Computed properties of WCoSi4 (P4/mmm)

WCoSi4 was built from RuCoSi4 (P4/mmm; itself made from CoSi2 by substitution) by replacing Ru by W.

The geometry is from PBE (420 eV cutoff) under symmetry constraints. Values from the machine-learned potential SevenNet-l3i5 follow a separate relaxation.

Computing times, on virtual CPUs of a shared Intel Xeon (Granite Rapids) server
Method | k-points | One run
PBE | 10×10×7 | 41 s on 1 CPU
r2SCAN | 10×10×7 | 34 s on 1 CPU
SevenNet-l3i5 | n/a | under 1 s on 1 CPU
One run is the wall time to compute the 6-atom cell from scratch, at fixed geometry with those k-points, plus any analysis of its bands, orbitals and charges, which differs between methods.

The density of states is a broadened average over interpolated bands, and can be 20% or more from the value at the Fermi level itself. The properties listed below are for a state with no moment on Co.

The crystal is tetragonal (P4/mmm). Its primitive cell in fractional coordinates:
a, b, c = 3.547, 3.547, 6.783 Å; α, β, γ = 90°, 90°, 90°
Si 0 0.5 0.7823
Si 0 0.5 0.2177
Si 0.5 0 0.2177
Si 0.5 0 0.7823
Co 0 0 0
W 0.5 0.5 0.5

Property | PBE | SevenNet-l3i5
Formation energy (eV/atom) | −0.206 | −0.282
Volume per atom (Å³) | 14.22 | 14.50
Bulk modulus (GPa) | n/a | 189
Density of states at E_F (states/eV per atom) | 0.29 | n/a
Highest phonon at Γ (cm⁻¹) | 425 | 396

It has no band gap in PBE.

At 0 K, PBE finds no imaginary vibration at the zone centre, though SevenNet-l3i5 finds it unstable, with imaginary vibration in a supercell of 48 atoms (down to 89i cm⁻¹).